Relaxed structures: Al3GaN4

Hydrostatic pressure was applied to Al3GaN4. The atoms and the lattice relaxed at each pressure.

Al3GaN4 (Pm-3m), at 3 GPa, relaxed in PBEsol (VASP):
{"group": "Pm-3m", "cell": {"a": 4.079}, "sites": [["Al", "3d", 0, 0, 0.5], ["Ga", "1b", 0.5, 0.5, 0.5], ["N", "1a", 0, 0, 0], ["N", "3c", 0, 0.5, 0.5]]}

Al3GaN4 (Pm-3m), at 6 GPa, relaxed in PBEsol (VASP):
{"group": "Pm-3m", "cell": {"a": 4.065}, "sites": [["Al", "3d", 0, 0, 0.5], ["Ga", "1b", 0.5, 0.5, 0.5], ["N", "1a", 0, 0, 0], ["N", "3c", 0, 0.5, 0.5]]}

Al3GaN4 (Pm-3m), at 9 GPa, relaxed in PBEsol (VASP):
{"group": "Pm-3m", "cell": {"a": 4.05}, "sites": [["Al", "3d", 0, 0, 0.5], ["Ga", "1b", 0.5, 0.5, 0.5], ["N", "1a", 0, 0, 0], ["N", "3c", 0, 0.5, 0.5]]}

Al3GaN4 (Pm-3m), at 12 GPa, relaxed in PBEsol (VASP):
{"group": "Pm-3m", "cell": {"a": 4.037}, "sites": [["Al", "3d", 0, 0, 0.5], ["Ga", "1b", 0.5, 0.5, 0.5], ["N", "1a", 0, 0, 0], ["N", "3c", 0, 0.5, 0.5]]}
